Hg2Mg3ZnSSe5 (Cm)

This crystal was modelled from Cd2Zn4SSe5 (Cm; itself made from ZnSe by substitution) by replacing Cd by Hg, then replacing 75% of the Zn by Mg in an ordered pattern.

VASP relaxed the cell in HSE06, with PBE PAW potentials (Mg, S, Zn, Se, Hg), a 450 eV cutoff, Gaussian smearing of 0.02 eV, 25% exact exchange screened at 0.2 1/Å, and energies, forces and stresses corrected to twice the k-points along each axis by r2SCAN's change. A copy was also relaxed with r2SCAN (VASP) and the machine-learned potential PET-OMAD-S.

Computing times, on virtual CPUs of a shared Intel Xeon server
Method | k-points | One run
HSE06 (VASP) | 3×3×1 | 4 min on 4 CPUs
r2SCAN (VASP) | 6×6×2 | 4.7 min on 12 CPUs
HSE12 (VASP) | 4×4×1 | 5 min on 12 CPUs
PET-OMAD-S | n/a | under 1 s on 1 CPU
One run is the wall time to compute the 12-atom cell from scratch, at fixed geometry with those k-points, plus any analysis of its bands, orbitals and charges, which differs between methods. Semilocal runs correct the energies, forces and stresses of HSE06 (VASP) for a coarse k-mesh, and a single run's time leaves them out.

Spin-orbit coupling is left out of the properties listed below, though the crystal holds Hg. The formation energy's elemental references include the S8 molecule. The HSE06 k-mesh is coarse, which can put its gap about 0.1 eV off.

The crystal is monoclinic (Cm). Its primitive cell in extended XYZ format, in Å:
12
Lattice="6.9669 -2.1026 0.0006 6.9669 2.1026 0.0006 -5.0659 0 10.7166" pbc="T T T"
S 6.388 0 1.392
Mg 7.497 0 3.565
Mg 1.282 0 7.075
Mg 5.089 0 8.871
Zn -2.543 0 5.394
Se -2.446 0 10.216
Se 10.077 0 3.3
Se -0.114 0 4.902
Se 3.824 0 6.624
Se 7.608 0 8.399
Hg 0.01 0 0.024
Hg 3.868 0 1.863

At 0 K, PET-OMAD-S finds no imaginary vibration in a supercell of 48 atoms.

Property | Method and value
Band gap (eV) | HSE06 gives 1.87, r2SCAN gives 1.35
Formation energy (eV/atom) | HSE06 gives −0.941, r2SCAN gives −0.945, PET-OMAD-S gives −0.781
Volume per atom (Å³) | HSE06 gives 26.17, r2SCAN gives 26.08, PET-OMAD-S gives 25.73
Bulk modulus (GPa) | PET-OMAD-S gives 50

In HSE06 the gap is direct; the valence edge is mainly Se p. PBEsol in the program VASP disagrees on the band gap, giving 0.87 eV.